Relaxed structures from a DFT study of Fe on Ga's site in ZnInGaO4 (R3m)

They can include metastable forms and reference structures, such as a clean host or a free molecule. Learned potentials proposed many of the starting structures, and made any amorphous part.

A periodic cell (FeGa8In9O36Zn9, charge -1), relaxed in r2SCAN:
63
Lattice="-4.966 -8.6013 0 4.966 -8.6013 0 -1.6553 -4.7785 8.5883" pbc="T T T"
Zn 1.628 -14.344 0.014
Zn 0.043 -11.498 0.037
Zn 3.293 -11.447 0.019
O -0.038 -15.31 0.531
O 1.69 -12.453 0.52
O -1.653 -12.438 0.544
O -3.313 -9.559 0.547
O 0.011 -9.557 0.542
O 3.302 -9.519 0.531
O -1.662 -6.706 0.546
O 0.006 -3.812 0.546
O 1.625 -6.676 0.551
O 0.011 -17.211 2.505
Ga -0.016 -15.313 2.521
O 1.61 -14.422 2.511
O -1.665 -14.343 2.502
Fe 1.708 -12.461 2.519
Ga -1.619 -12.426 2.515
O -3.289 -11.47 2.502
O 0.019 -11.478 2.504
O 3.355 -11.388 2.508
Ga -3.304 -9.561 2.523
Ga 0.02 -9.588 2.514
Ga 3.318 -9.535 2.522
O -1.643 -8.621 2.501
O 1.656 -8.589 2.504
Ga -1.681 -6.706 2.515
Ga 1.635 -6.678 2.519
O -0.024 -5.721 2.505
Ga -0.003 -3.794 2.515
O -1.659 -18.118 4.495
O -3.32 -15.287 4.474
O -0.038 -15.31 4.493
O -4.947 -12.425 4.467
O -1.661 -12.438 4.47
O 1.682 -12.442 4.493
O -3.315 -9.555 4.481
O 0.007 -9.544 4.471
O -1.645 -6.71 4.469
In 1.649 -14.343 5.52
In 0.009 -11.473 5.502
In 3.311 -11.462 5.52
In -0.001 -5.734 5.542
In -0.003 -17.201 5.588
In -1.664 -14.339 5.569
In -3.306 -11.467 5.551
In -1.655 -8.607 5.556
In 1.652 -8.594 5.57
O -1.671 -16.239 6.639
O -3.318 -13.377 6.614
O -0.007 -13.37 6.596
O -4.971 -10.527 6.612
O -1.652 -10.516 6.602
O 1.645 -10.512 6.599
O -3.303 -7.635 6.615
O -0.006 -7.639 6.615
O -1.644 -4.786 6.59
Zn -4.953 -16.249 8.586
Zn -3.306 -13.396 8.585
Zn -0.005 -13.363 8.561
Zn -1.684 -10.499 8.571
Zn 1.636 -10.524 8.564
Zn -1.655 -4.784 8.554

A periodic cell (FeGa8In9O36Zn9, charge -1, atomic moments summing to 4 μB), relaxed in r2SCAN:
63
Lattice="-4.966 -8.6013 0 4.966 -8.6013 0 -1.6553 -4.7785 8.5883" pbc="T T T"
Zn 0.004 -11.476 0.009
Zn -1.652 -2.865 0.002
O -0.016 -15.302 0.538
O -1.663 -12.435 0.542
O 1.662 -12.438 0.485
O -3.31 -9.562 0.549
O 0.003 -9.551 0.54
O 3.307 -9.546 0.538
O -1.647 -6.701 0.538
O 0.009 -3.832 0.538
O 1.65 -6.692 0.552
O 0.004 -17.206 2.504
Ga -0.004 -15.307 2.523
O 1.646 -14.429 2.503
O -1.656 -14.338 2.504
Ga -1.651 -12.419 2.519
Fe 1.671 -12.439 2.511
O -3.304 -11.469 2.505
O -0.053 -11.437 2.501
O 3.383 -11.415 2.503
Ga -3.311 -9.558 2.523
Ga -0.002 -9.564 2.518
Ga 3.32 -9.549 2.523
O -1.653 -8.609 2.503
O 1.656 -8.6 2.504
Ga -1.663 -6.704 2.517
Ga 1.65 -6.688 2.519
O -0.008 -5.731 2.5
Ga 0.005 -3.81 2.517
O -1.656 -18.141 4.488
O -3.315 -15.289 4.47
O -0.015 -15.299 4.488
O -4.958 -12.432 4.476
O -1.662 -12.434 4.479
O 1.663 -12.428 4.517
O -3.314 -9.555 4.478
O 0.004 -9.545 4.479
O -1.645 -6.695 4.475
In 1.655 -14.333 5.546
In -3.312 -11.469 5.548
In 0.005 -11.469 5.537
In 3.306 -11.468 5.545
In -0.003 -5.734 5.548
In -0.004 -17.2 5.575
In -1.659 -14.338 5.558
In -1.655 -8.6 5.551
In 1.654 -8.597 5.558
O -1.669 -16.239 6.621
O -3.317 -13.38 6.608
O -0.011 -13.377 6.608
O -4.969 -10.524 6.607
O -1.655 -10.513 6.602
O 1.648 -10.503 6.611
O -3.304 -7.638 6.609
O -0.003 -7.64 6.609
O -1.645 -4.784 6.61
Zn -3.31 -13.389 8.575
Zn -0.001 -13.381 8.573
Zn -4.971 -10.53 8.585
Zn -1.657 -10.517 8.57
Zn 1.651 -10.52 8.575
Zn 0.003 -7.649 8.576
Zn -1.654 -4.786 8.575

A periodic cell (FeGa8In9O36Zn9, charge +1, atomic moments summing to 3.9 μB), relaxed in r2SCAN:
63
Lattice="-4.966 -8.6013 0 4.966 -8.6013 0 -1.6553 -4.7785 8.5883" pbc="T T T"
O -3.313 -9.56 0.547
O 1.654 -6.694 0.547
O 0.009 -15.29 0.557
O -1.645 -12.429 0.552
O 1.657 -12.43 0.65
O 0.005 -9.57 0.552
O 3.311 -9.572 0.556
O -1.666 -6.688 0.567
O -0.011 -3.821 0.566
O 0 -17.204 2.504
Ga -0.012 -15.295 2.52
O -1.657 -14.342 2.5
O 1.656 -14.306 2.511
Ga -1.664 -12.439 2.521
Fe 1.655 -12.426 2.534
O -3.308 -11.473 2.5
O 0.025 -11.486 2.495
O 3.285 -11.486 2.51
Ga -3.308 -9.56 2.517
Ga 0.007 -9.546 2.52
Ga 3.307 -9.548 2.52
O -1.651 -8.604 2.5
O 1.658 -8.599 2.499
Ga -1.641 -6.695 2.527
Ga 1.656 -6.692 2.522
O 0.006 -5.739 2.512
Ga 0.01 -3.835 2.527
O 1.653 -12.422 4.388
O -1.658 -18.174 4.466
O -3.306 -15.296 4.479
O 0.01 -15.282 4.466
O -4.977 -12.414 4.474
O -1.642 -12.418 4.467
O -3.308 -9.56 4.47
O 0 -9.574 4.467
O -1.67 -6.687 4.474
In 0.002 -17.204 5.517
In -1.658 -14.334 5.542
In -3.311 -11.466 5.545
In -1.658 -8.604 5.545
In 1.652 -8.603 5.542
In 0 -5.734 5.545
In 1.653 -14.36 5.56
In -0.025 -11.455 5.565
In 3.331 -11.456 5.559
O -1.641 -16.256 6.608
O -3.311 -13.373 6.606
O 0.019 -13.369 6.591
O -4.963 -10.489 6.621
O -1.67 -10.505 6.619
O 1.655 -10.537 6.591
O -3.328 -7.661 6.621
O -0.006 -7.649 6.605
O -1.683 -4.763 6.59
Zn -1.674 -16.24 8.565
Zn -3.311 -13.383 8.578
Zn 0.003 -13.38 8.574
Zn -4.964 -10.539 8.571
Zn -1.658 -10.517 8.587
Zn 1.653 -10.522 8.574
Zn -0.002 -7.65 8.578
Zn -3.29 -7.641 8.571
Zn -1.653 -4.784 8.574

A periodic cell (FeGa8In9O36Zn9, charge -3), relaxed in r2SCAN:
63
Lattice="-4.966 -8.6013 0 4.966 -8.6013 0 -1.6553 -4.7785 8.5883" pbc="T T T"
Zn 1.671 -14.272 0.029
Zn -0.027 -11.451 0.01
Zn 3.284 -11.488 0.018
Zn -1.655 -8.584 0.007
Zn 1.648 -2.857 0.001
O 0.02 -15.28 0.539
O -1.677 -12.437 0.537
O 1.61 -12.373 0.53
O 3.328 -9.558 0.538
O -3.313 -9.545 0.537
O 0.009 -9.526 0.54
O -1.632 -6.673 0.522
O 1.684 -6.703 0.544
O 0.005 -3.835 0.524
O 0.005 -17.188 2.488
Ga 0.052 -15.258 2.515
O -1.632 -14.331 2.496
O 1.714 -14.325 2.481
Ga -1.684 -12.419 2.521
Fe 1.573 -12.356 2.521
O -3.329 -11.452 2.473
O 3.354 -11.502 2.5
O -0.118 -11.399 2.509
Ga 3.328 -9.596 2.514
Ga -3.312 -9.543 2.523
Ga -0.011 -9.527 2.518
O -1.667 -8.576 2.472
O 1.674 -8.616 2.499
Ga -1.64 -6.661 2.515
Ga 1.689 -6.704 2.519
O 0.036 -5.742 2.486
Ga -0.002 -3.832 2.516
O -1.642 -18.14 4.47
O -3.3 -15.29 4.47
O 0.005 -15.29 4.469
O -4.94 -12.433 4.482
O -1.697 -12.43 4.477
O 1.615 -12.386 4.47
O -3.309 -9.549 4.481
O -0.007 -9.508 4.473
O -1.63 -6.69 4.478
In 1.657 -14.303 5.505
In -0.011 -11.452 5.505
In 3.297 -11.466 5.502
In -0.003 -17.191 5.571
In -1.652 -14.327 5.556
In -3.319 -11.46 5.584
In -1.657 -8.585 5.574
In 1.659 -8.598 5.557
In 0.009 -5.728 5.559
O -1.667 -16.23 6.617
O -3.31 -13.38 6.628
O -0.001 -13.364 6.6
O -4.982 -10.507 6.62
O -1.646 -10.507 6.609
O 1.651 -10.506 6.6
O -3.312 -7.616 6.615
O 0.007 -7.631 6.623
O -1.658 -4.764 6.598
Zn -1.651 -21.963 8.567
Zn -3.291 -19.117 8.561
Zn 0.02 -13.39 8.56
Zn -1.624 -10.52 8.578

A periodic cell (FeGa8In9O36Zn9, charge -3, atomic moments summing to 3.8 μB), relaxed in r2SCAN:
63
Lattice="-4.966 -8.6013 0 4.966 -8.6013 0 -1.6553 -4.7785 8.5883" pbc="T T T"
Zn 0.012 -11.475 0.03
Zn 3.309 -11.471 0.016
O 1.664 -12.441 0.412
O -0.016 -15.304 0.54
O -1.668 -12.435 0.54
O -3.309 -9.559 0.549
O 0.002 -9.539 0.537
O 3.309 -9.542 0.536
O -1.64 -6.701 0.536
O 1.656 -6.69 0.546
O 0.015 -3.833 0.536
O -0.001 -17.21 2.49
Ga -0.014 -15.312 2.528
O 1.647 -14.453 2.491
O -1.656 -14.332 2.5
Fe 1.686 -12.507 2.512
Ga -1.648 -12.412 2.52
O -3.309 -11.462 2.497
O -0.053 -11.43 2.473
O 3.376 -11.416 2.484
Ga -3.315 -9.556 2.529
Ga -0.002 -9.563 2.52
Ga 3.313 -9.553 2.526
O -1.658 -8.61 2.496
O 1.654 -8.598 2.498
Ga -1.65 -6.705 2.518
Ga 1.654 -6.686 2.52
O -0.002 -5.73 2.492
Ga -0.001 -3.811 2.517
O -1.653 -18.132 4.488
O -3.314 -15.288 4.47
O -0.018 -15.306 4.489
O -4.956 -12.432 4.472
O -1.669 -12.429 4.475
O -3.32 -9.549 4.482
O -0.002 -9.536 4.478
O -1.642 -6.695 4.473
O 1.656 -12.425 4.557
In 1.653 -14.33 5.547
In 0.006 -11.469 5.531
In 3.302 -11.469 5.533
In -0.006 -17.199 5.608
In -1.66 -14.334 5.558
In -3.313 -11.468 5.551
In -1.656 -8.597 5.558
In 1.653 -8.595 5.56
In -0.001 -5.733 5.55
O -1.679 -16.23 6.629
O -3.317 -13.378 6.613
O -0.017 -13.382 6.619
O -4.973 -10.538 6.608
O -1.651 -10.515 6.605
O 1.651 -10.495 6.619
O -3.295 -7.629 6.616
O -0.001 -7.638 6.617
O -1.64 -4.786 6.618
Zn -3.311 -13.387 8.576
Zn 0.001 -13.379 8.576
Zn -4.969 -10.526 8.587
Zn -1.652 -10.516 8.57
Zn 1.656 -10.515 8.575
Zn 0.004 -7.646 8.58
Zn -1.654 -4.785 8.576

A periodic cell (FeGa8In9O36Zn9, atomic moments summing to 4.8 μB), relaxed in r2SCAN:
63
Lattice="-4.966 -8.6013 0 4.966 -8.6013 0 -1.6553 -4.7785 8.5883" pbc="T T T"
O 1.653 -12.427 0.512
O 0.004 -15.294 0.553
O -1.653 -12.423 0.552
O -3.309 -9.563 0.553
O -0.003 -9.567 0.553
O 3.311 -9.566 0.553
O -1.658 -6.694 0.551
O 1.655 -6.694 0.551
O -0.002 -3.825 0.551
O 0.002 -17.205 2.504
Ga 0 -15.296 2.522
O 1.658 -14.351 2.505
O -1.654 -14.338 2.502
Ga -1.658 -12.426 2.522
Fe 1.657 -12.426 2.527
O -3.309 -11.471 2.503
O -0.011 -11.464 2.509
O 3.325 -11.464 2.505
Ga -3.31 -9.559 2.521
Ga -0.001 -9.557 2.522
Ga 3.313 -9.556 2.522
O -1.654 -8.603 2.503
O 1.656 -8.604 2.503
Ga -1.651 -6.695 2.522
Ga 1.656 -6.692 2.519
O 0.002 -5.737 2.502
Ga 0.005 -3.826 2.522
O -1.656 -18.163 4.473
O -3.313 -15.291 4.47
O 0.002 -15.29 4.473
O -4.968 -12.426 4.472
O -1.653 -12.423 4.474
O 1.655 -12.425 4.515
O -3.31 -9.56 4.472
O -0.001 -9.561 4.474
O -1.655 -6.689 4.473
In -0.001 -17.203 5.542
In -1.659 -14.334 5.541
In -3.313 -11.47 5.542
In -1.657 -8.6 5.541
In 1.653 -8.6 5.54
In -0.001 -5.733 5.544
In 1.656 -14.336 5.554
In -0.002 -11.468 5.559
In 3.311 -11.47 5.554
O -1.66 -16.244 6.595
O -3.313 -13.378 6.606
O -0.01 -13.384 6.616
O -4.967 -10.512 6.601
O -1.661 -10.51 6.609
O 1.654 -10.502 6.617
O -3.312 -7.645 6.601
O -0.004 -7.645 6.605
O -1.652 -4.781 6.617
Zn -1.656 -16.252 8.563
Zn -3.311 -13.385 8.576
Zn -0.002 -13.389 8.585
Zn -4.964 -10.516 8.569
Zn -1.657 -10.517 8.579
Zn 1.658 -10.514 8.585
Zn -3.311 -7.653 8.569
Zn 0 -7.65 8.576
Zn -1.653 -4.785 8.585

A periodic cell (FeGa24In25O100Zn25, charge +1, atomic moments summing to 3.8 μB), relaxed in r2SCAN:
175
Lattice="-8.2766 -4.7785 8.5883 0 9.557 8.5883 -8.2766 4.7785 -8.5883" pbc="T T T"
Ga -9.932 3.823 -6.064
Ga -6.621 3.823 -6.065
O -8.276 4.778 -6.072
Ga -8.276 6.69 -6.064
O -9.934 3.822 -4.109
O -6.621 3.823 -4.109
O -8.277 6.692 -4.109
In -8.277 4.779 -3.058
In -13.245 1.911 -3.039
In -9.934 1.912 -3.039
In -6.62 1.912 -3.039
In -3.309 1.911 -3.039
In -11.588 4.777 -3.038
In -4.966 4.777 -3.039
In -9.931 7.648 -3.038
In -6.623 7.648 -3.039
In -8.277 10.516 -3.039
O -11.586 2.868 -1.974
O -8.277 2.881 -1.965
O -4.969 2.869 -1.974
O -9.92 5.728 -1.964
O -6.634 5.728 -1.965
O -8.277 8.6 -1.974
Zn -8.277 2.837 -0.017
Zn -11.593 2.865 -0.01
Zn -4.96 2.864 -0.011
Zn -9.958 5.749 -0.015
Zn -6.595 5.749 -0.017
Zn -8.277 8.608 -0.01
O -13.242 1.913 0.557
O -9.925 1.918 0.565
O -6.628 1.918 0.565
O -3.312 1.913 0.558
O -11.58 4.782 0.564
O -8.275 4.778 0.647
O -4.975 4.782 0.565
O -9.931 7.638 0.564
O -6.623 7.637 0.564
O -8.277 10.512 0.557
Ga -11.588 -0.956 2.526
Ga -8.276 -0.959 2.525
Ga -4.964 -0.956 2.526
O -13.243 0 2.513
O -9.931 0.003 2.506
O -6.621 0.003 2.506
O -3.309 0 2.513
Ga -13.248 1.908 2.526
Ga -9.944 1.907 2.529
Ga -6.609 1.907 2.529
Ga -3.304 1.908 2.527
O -14.897 2.866 2.512
O -11.589 2.865 2.51
O -8.276 2.898 2.503
O -4.963 2.865 2.511
O -1.654 2.866 2.513
Ga -14.899 4.777 2.526
Ga -11.596 4.77 2.529
Fe -8.276 4.778 2.535
Ga -4.956 4.77 2.529
Ga -1.654 4.777 2.526
O -13.238 5.733 2.506
O -9.905 5.718 2.499
O -6.647 5.718 2.503
O -3.313 5.733 2.506
Ga -13.245 7.647 2.525
Ga -3.308 7.647 2.525
Ga -9.929 7.658 2.529
Ga -6.623 7.658 2.529
O -11.584 8.599 2.506
O -8.276 8.604 2.51
O -4.968 8.599 2.506
Ga -11.587 10.514 2.526
Ga -8.276 10.52 2.526
Ga -4.966 10.514 2.526
O -9.931 11.469 2.512
O -6.621 11.469 2.513
O -8.278 4.779 4.387
O -11.588 -0.954 4.478
O -8.277 -0.955 4.475
O -4.966 -0.954 4.478
O -13.244 1.911 4.481
O -9.921 1.919 4.473
O -6.634 1.919 4.472
O -3.309 1.911 4.482
O -14.897 4.779 4.478
O -11.575 4.785 4.472
O -4.979 4.785 4.472
O -1.657 4.778 4.478
O -13.243 7.646 4.475
O -9.931 7.631 4.472
O -6.623 7.632 4.472
O -3.312 7.646 4.475
O -11.587 10.512 4.478
O -8.277 10.514 4.481
O -4.968 10.512 4.478
In -8.277 -2.871 5.548
In -11.588 2.867 5.548
In -4.966 2.867 5.548
In -14.902 8.604 5.548
In -8.277 8.602 5.548
In -1.652 8.603 5.548
In -9.932 -0.008 5.551
In -6.622 -0.008 5.551
In -8.277 2.842 5.564
In -13.25 5.739 5.55
In -9.955 5.747 5.566
In -6.601 5.747 5.564
In -3.305 5.739 5.551
In -11.595 8.605 5.55
In -4.96 8.605 5.551
O -9.932 -1.914 6.609
O -6.622 -1.913 6.61
O -8.277 0.947 6.615
O -11.585 0.96 6.609
O -4.97 0.961 6.609
O -13.237 3.824 6.608
O -9.908 3.837 6.59
O -6.647 3.837 6.589
O -3.317 3.824 6.609
O -14.9 6.692 6.609
O -11.596 6.695 6.615
O -8.277 6.662 6.59
O -4.959 6.695 6.615
O -1.654 6.692 6.61
O -13.245 9.558 6.609
O -9.931 9.552 6.608
O -6.624 9.553 6.609
O -3.309 9.558 6.609
Zn -9.93 -1.915 8.578
Zn -6.623 -1.914 8.578
Zn -8.277 0.949 8.586
Zn -11.581 0.957 8.578
Zn -4.972 0.957 8.578
Zn -13.239 3.828 8.578
Zn -9.929 3.825 8.576
Zn -6.625 3.825 8.575
Zn -3.315 3.828 8.578
Zn -14.9 6.694 8.577
Zn -11.594 6.694 8.586
Zn -8.277 6.687 8.576
Zn -4.961 6.694 8.586
Zn -1.654 6.694 8.578
Zn -13.247 9.558 8.577
Zn -9.934 9.552 8.578
Zn -6.619 9.551 8.578
Zn -3.307 9.557 8.578
O -8.277 -2.868 9.144
O -9.935 -0.003 9.145
O -6.618 -0.003 9.145
O -11.586 2.869 9.139
O -8.277 2.866 9.136
O -4.969 2.869 9.139
O -13.248 5.733 9.145
O -9.934 5.735 9.136
O -6.62 5.735 9.136
O -3.307 5.734 9.145
O -14.899 8.602 9.144
O -11.589 8.607 9.145
O -8.277 8.6 9.139
O -4.965 8.606 9.145
O -1.654 8.602 9.145
O -8.276 0.955 11.093
Ga -8.276 2.867 11.112
O -9.931 3.823 11.089
O -6.621 3.823 11.089
Ga -9.932 5.734 11.112
Ga -6.621 5.734 11.112
O -11.588 6.69 11.093
O -8.276 6.69 11.089
O -4.965 6.69 11.093
O -8.277 2.866 13.062
O -9.933 5.735 13.062
O -6.621 5.735 13.062
O -8.277 4.779 15.197
Zn -8.277 4.779 17.165

A periodic cell (FeGa24In25O100Zn25, atomic moments summing to 4.8 μB), relaxed in r2SCAN:
175
Lattice="-8.2766 -4.7785 8.5883 0 9.557 8.5883 -8.2766 4.7785 -8.5883" pbc="T T T"
Ga -9.932 3.822 -6.062
Ga -6.621 3.822 -6.062
O -8.276 4.778 -6.083
Ga -8.276 6.69 -6.062
O -9.932 3.822 -4.113
O -6.622 3.823 -4.113
O -8.276 6.69 -4.113
In -13.243 1.911 -3.042
In -9.933 1.91 -3.045
In -6.621 1.911 -3.045
In -3.31 1.911 -3.043
In -11.588 4.778 -3.046
In -8.277 4.779 -3.042
In -4.965 4.778 -3.045
In -9.932 7.646 -3.046
In -6.621 7.646 -3.045
In -8.276 10.513 -3.042
O -11.588 2.867 -1.98
O -8.277 2.863 -1.989
O -4.966 2.867 -1.98
O -9.937 5.737 -1.988
O -6.618 5.737 -1.988
O -8.277 8.602 -1.98
Zn -11.586 2.868 -0.011
Zn -8.276 2.865 -0.021
Zn -4.966 2.868 -0.011
Zn -9.934 5.736 -0.023
Zn -6.618 5.736 -0.021
Zn -8.276 8.6 -0.011
O -8.277 4.779 0.507
O -13.243 1.911 0.554
O -9.931 1.911 0.553
O -6.622 1.911 0.554
O -3.31 1.911 0.555
O -11.587 4.781 0.553
O -4.966 4.78 0.554
O -9.934 7.645 0.553
O -6.619 7.646 0.554
O -8.277 10.513 0.554
Ga -11.589 -0.957 2.526
Ga -8.277 -0.956 2.527
Ga -4.965 -0.958 2.527
O -13.243 0 2.505
O -9.934 -0.004 2.505
O -6.619 -0.004 2.506
O -3.31 0 2.505
Ga -13.241 1.912 2.525
Ga -9.933 1.906 2.525
Ga -6.62 1.905 2.526
Ga -3.312 1.911 2.526
O -14.897 2.866 2.505
O -11.585 2.867 2.503
O -8.276 2.851 2.505
O -4.967 2.867 2.503
O -1.655 2.866 2.505
Ga -14.899 4.777 2.526
Ga -11.591 4.779 2.526
Fe -8.276 4.778 2.515
Ga -4.96 4.779 2.526
Ga -1.653 4.777 2.527
O -13.245 5.733 2.506
O -9.944 5.74 2.507
O -6.607 5.74 2.505
O -3.306 5.733 2.506
Ga -13.241 7.644 2.527
Ga -9.935 7.648 2.526
Ga -6.617 7.649 2.525
Ga -3.311 7.645 2.528
O -11.588 8.603 2.506
O -8.276 8.598 2.503
O -4.964 8.604 2.505
Ga -11.587 10.513 2.526
Ga -8.277 10.51 2.525
Ga -4.966 10.514 2.526
O -9.931 11.467 2.505
O -6.622 11.467 2.504
O -11.587 -0.956 4.476
O -8.277 -0.956 4.477
O -4.966 -0.957 4.477
O -13.24 1.913 4.475
O -9.931 1.912 4.476
O -6.623 1.913 4.477
O -3.314 1.913 4.476
O -14.899 4.778 4.477
O -11.586 4.778 4.477
O -8.276 4.777 4.499
O -4.968 4.778 4.478
O -1.655 4.778 4.477
O -13.243 7.645 4.477
O -9.931 7.643 4.477
O -6.622 7.643 4.476
O -3.31 7.645 4.478
O -11.588 10.513 4.477
O -8.277 10.509 4.475
O -4.966 10.513 4.477
In -8.277 -2.867 5.545
In -9.932 -0.001 5.545
In -6.622 -0.001 5.546
In -11.588 2.867 5.548
In -4.966 2.866 5.548
In -13.243 5.734 5.545
In -3.31 5.735 5.546
In -14.898 8.601 5.545
In -11.588 8.601 5.545
In -8.277 8.601 5.548
In -4.966 8.601 5.545
In -1.655 8.601 5.545
In -8.278 2.868 5.557
In -9.931 5.733 5.557
In -6.624 5.734 5.557
O -9.932 -1.912 6.609
O -6.622 -1.912 6.609
O -11.586 0.954 6.608
O -8.277 0.954 6.61
O -4.967 0.953 6.608
O -13.244 3.825 6.608
O -9.94 3.819 6.616
O -6.615 3.819 6.616
O -3.31 3.824 6.608
O -14.899 6.691 6.608
O -11.59 6.691 6.61
O -8.278 6.699 6.616
O -4.965 6.691 6.61
O -1.655 6.691 6.609
O -13.244 9.557 6.608
O -9.935 9.557 6.608
O -6.62 9.557 6.608
O -3.31 9.557 6.608
Zn -9.932 -1.912 8.577
Zn -6.621 -1.911 8.577
Zn -11.585 0.957 8.577
Zn -8.276 0.956 8.578
Zn -4.967 0.956 8.577
Zn -13.241 3.824 8.577
Zn -9.932 3.822 8.582
Zn -6.621 3.822 8.581
Zn -3.312 3.824 8.577
Zn -14.898 6.69 8.576
Zn -11.587 6.689 8.578
Zn -8.276 6.69 8.581
Zn -4.966 6.689 8.578
Zn -1.655 6.69 8.577
Zn -13.243 9.557 8.576
Zn -9.932 9.556 8.577
Zn -6.621 9.556 8.577
Zn -3.31 9.557 8.577
O -8.277 -2.867 9.143
O -9.931 -0.001 9.144
O -6.622 -0.001 9.143
O -11.587 2.867 9.146
O -8.276 2.867 9.146
O -4.966 2.867 9.145
O -13.243 5.735 9.143
O -9.932 5.734 9.146
O -6.621 5.734 9.146
O -3.31 5.735 9.143
O -14.898 8.602 9.143
O -11.588 8.601 9.143
O -8.277 8.601 9.146
O -4.965 8.601 9.144
O -1.655 8.601 9.143
O -8.276 0.954 11.094
Ga -8.276 2.866 11.116
O -9.931 3.821 11.094
O -6.62 3.821 11.094
Ga -9.932 5.733 11.116
Ga -6.621 5.733 11.116
O -11.587 6.689 11.093
O -8.276 6.689 11.094
O -4.965 6.689 11.094
O -8.277 2.866 13.066
O -9.932 5.734 13.065
O -6.621 5.734 13.066
O -8.277 4.778 15.196
Zn -8.277 4.779 17.165

A periodic cell (FeGa8In9O36Zn9, net moment 5 μB), relaxed in HSE06:
63
Lattice="-4.966 -8.6013 0 4.966 -8.6013 0 -1.6553 -4.7785 8.5883" pbc="T T T"
O 1.653 -12.425 0.516
O 0 -15.293 0.557
O -1.656 -12.424 0.557
O -3.31 -9.56 0.559
O -0.003 -9.561 0.557
O 3.309 -9.56 0.557
O -1.657 -6.692 0.556
O 1.653 -6.692 0.556
O -0.001 -3.824 0.556
O 0.003 -17.206 2.51
Ga 0 -15.299 2.525
O 1.658 -14.356 2.51
O -1.653 -14.338 2.509
Ga -1.659 -12.426 2.525
Fe 1.657 -12.427 2.521
O -3.309 -11.471 2.512
O -0.013 -11.463 2.513
O 3.328 -11.463 2.511
Ga -3.309 -9.56 2.525
Ga -0.002 -9.556 2.525
Ga 3.316 -9.556 2.525
O -1.653 -8.604 2.512
O 1.657 -8.605 2.509
Ga -1.652 -6.697 2.525
Ga 1.656 -6.692 2.523
O 0.002 -5.737 2.507
Ga 0.007 -3.825 2.525
O -1.655 -18.163 4.477
O -3.311 -15.293 4.474
O 0.002 -15.292 4.477
O -4.967 -12.428 4.477
O -1.652 -12.426 4.478
O 1.656 -12.426 4.506
O -3.309 -9.56 4.476
O 0.001 -9.562 4.478
O -1.654 -6.69 4.477
In -0.001 -17.204 5.541
In -1.657 -14.336 5.539
In -3.311 -11.471 5.539
In -1.655 -8.602 5.539
In 1.654 -8.602 5.539
In 0 -5.735 5.543
In 1.655 -14.337 5.551
In -0.002 -11.469 5.556
In 3.311 -11.47 5.552
O -1.66 -16.245 6.589
O -3.313 -13.38 6.596
O -0.008 -13.384 6.603
O -4.967 -10.514 6.592
O -1.66 -10.511 6.598
O 1.654 -10.506 6.603
O -3.31 -7.646 6.592
O -0.002 -7.645 6.596
O -1.652 -4.781 6.604
Zn -1.661 -16.246 8.563
Zn -3.313 -13.382 8.573
Zn -0.004 -13.383 8.579
Zn -4.967 -10.518 8.567
Zn -1.658 -10.514 8.575
Zn 1.654 -10.512 8.579
Zn -3.309 -7.646 8.567
Zn -0.002 -7.647 8.573
Zn -1.655 -4.781 8.579

A periodic cell (FeGa8In9O36Zn9, charge -1, net moment 4 μB), relaxed in HSE06:
63
Lattice="-4.966 -8.6013 0 4.966 -8.6013 0 -1.6553 -4.7785 8.5883" pbc="T T T"
Zn 0.004 -11.472 0.017
Zn 3.306 -11.465 0.001
O 1.659 -12.432 0.404
O -0.02 -15.3 0.543
O -1.672 -12.434 0.545
O -0.001 -9.538 0.544
O 3.305 -9.537 0.541
O -1.643 -6.697 0.538
O 0.01 -3.833 0.538
O -3.312 -9.558 0.562
O 1.652 -6.689 0.559
O 0.003 -17.209 2.508
Ga -0.004 -15.312 2.528
O 1.651 -14.469 2.504
O -1.652 -14.336 2.51
Fe 1.695 -12.483 2.503
Ga -1.652 -12.412 2.523
O -3.307 -11.466 2.513
O -0.082 -11.419 2.504
O 3.408 -11.404 2.503
Ga -3.312 -9.559 2.532
Ga -0.007 -9.565 2.523
Ga 3.321 -9.553 2.527
O -1.656 -8.61 2.511
O 1.657 -8.602 2.51
Ga -1.655 -6.709 2.519
Ga 1.654 -6.689 2.524
O -0.003 -5.733 2.505
Ga 0.006 -3.811 2.519
O -1.656 -18.138 4.495
O -3.314 -15.29 4.473
O -0.017 -15.302 4.495
O -4.956 -12.441 4.481
O -1.668 -12.439 4.487
O -3.315 -9.555 4.484
O 0.005 -9.538 4.488
O -1.638 -6.693 4.481
O 1.661 -12.43 4.578
In 1.656 -14.338 5.545
In -3.313 -11.473 5.541
In 0.001 -11.468 5.526
In 3.31 -11.469 5.538
In -1.653 -8.598 5.544
In 0.002 -5.737 5.545
In -0.006 -17.2 5.583
In -1.662 -14.339 5.554
In 1.654 -8.595 5.554
O -1.677 -16.234 6.608
O -3.317 -13.38 6.602
O -0.02 -13.383 6.603
O -4.967 -10.531 6.587
O -1.658 -10.512 6.589
O 1.649 -10.494 6.604
O -3.297 -7.638 6.591
O -0.002 -7.639 6.604
O -1.635 -4.79 6.606
Zn -0.007 -19.119 8.581
Zn -3.313 -13.383 8.574
Zn -0.004 -13.378 8.57
Zn -1.656 -10.514 8.566
Zn 1.651 -10.512 8.571
Zn -0.001 -7.646 8.576
Zn -1.658 -4.78 8.572
